Crystal record: WHf2SnS8 (C2/m)

This crystal was derived from WTi2SnS8 (C2/m; itself made from SnS2 by substitution) by replacing Ti by Hf.

The geometry is from PBE (VASP, 450 eV cutoff) under symmetry constraints. Values from the machine-learned potential PET-OMAD-S follow a separate relaxation.

Computing times, on virtual CPUs of a shared server
Method | k-points | One run
PBE (VASP) | 5×5×5 | 4.4 min on 2 CPUs
TPSS (VASP) | 5×5×5 | 3.6 min on 6 CPUs
PET-OMAD-S | n/a | under 1 s on 1 CPU
One run is the wall time to compute the 12-atom cell from scratch, at fixed geometry with those k-points, plus any analysis of its bands, orbitals and charges, which differs between methods.

The density of states is a broadened average over interpolated bands, and can be 20% or more from the value at the Fermi level itself. The formation energy's elemental references include the S8 molecule.

The crystal is monoclinic (C2/m). Its primitive cell in fractional coordinates:
a, b, c = 7.587, 7.587, 7.49 Å; α, β, γ = 124.06°, 124.06°, 57.28°
S 0.2616 0.2616 0.2523
S 0.7335 0.2653 0.2699
S 0.2653 0.7335 0.2699
S 0.2378 0.2378 0.7517
S 0.7385 0.7385 0.7477
S 0.2665 0.7347 0.7301
S 0.7347 0.2665 0.7301
S 0.7622 0.7622 0.2483
Hf 0 0.5 0
Hf 0.5 0 0
Sn 0.5 0.5 0
W 0.5 0.5 0.5

Property | Method and value
Formation energy (eV/atom) | PBE gives −0.954, PET-OMAD-S gives −0.992
Volume per atom (Å³) | PBE gives 23.27, PET-OMAD-S gives 21.88
Bulk modulus (GPa) | PET-OMAD-S gives 32
Density of states within 0.4 eV of E_F (states/eV per atom) | PBE gives 0.32

It has no band gap in PBE, and the states at the Fermi level are mainly W d and S p.

At 0 K, PET-OMAD-S finds no imaginary vibration at the zone centre.